NiZnNI (R3m)

NiZnNI was built from MgZnNCl (R3m; itself made from MgO by substitution) by replacing Cl by I, then replacing Mg by Ni.

Method
Structure relaxed by PBE in a DFT program. Relaxed separately: the machine-learned potential SevenNet-0.

Computing times, on virtual CPUs of a shared Intel Xeon (Granite Rapids) server
Method | k-points | One run
PBE | 13×13×13 | 2.4 min on 2 CPUs
SevenNet-0 | n/a | under 1 s on 1 CPU
One run is the wall time to compute the 4-atom cell from scratch, at fixed geometry with those k-points, plus any analysis of its bands, orbitals and charges, which differs between methods.

A machine-learned potential finds that this structure, once disturbed, distorts and gains at least 259 meV per atom. The density of states is a broadened average over interpolated bands, and can be 20% or more from the value at the Fermi level itself. The formation energy's elemental references include the I2 molecule. The Fermi velocity is from interpolated bands, which at times puts it 10 to 20% too low. Bulk NiZnNI was computed with parallel spins. At its relaxed geometry under PBE, the lower of two antiparallel starts ends within 15 meV per magnetic atom, so the true order is left open.

Structure
data_NiZnNI
_symmetry_space_group_name_H-M 'R3m'
_symmetry_Int_Tables_number 160
_cell_length_a 3.469
_cell_length_b 3.469
_cell_length_c 20.478
_cell_angle_alpha 90
_cell_angle_beta 90
_cell_angle_gamma 120
loop_
_atom_site_label
_atom_site_fract_x
_atom_site_fract_y
_atom_site_fract_z
N1 0 0 0.7563
Ni1 0 0 0.0253
I1 0 0 0.2744
Zn1 0 0 0.4441

Properties
Property | PBE | SevenNet-0
Formation energy (eV/atom) | 0.454 | 0.314
Spin moment per atom (μB) | 0.43 | n/a
Volume per atom (Å³) | 17.78 | 15.67
Density of states at E_F (states/eV per atom) | 0.41 | n/a
Mean Fermi velocity (10⁵ m/s) | 2.8 | n/a

It has no band gap in PBE, and the states at the Fermi level are mainly Ni d and I p.

Stability
At 0 K, SevenNet-0 finds it unstable against strain. In PBE it is unstable against its elements.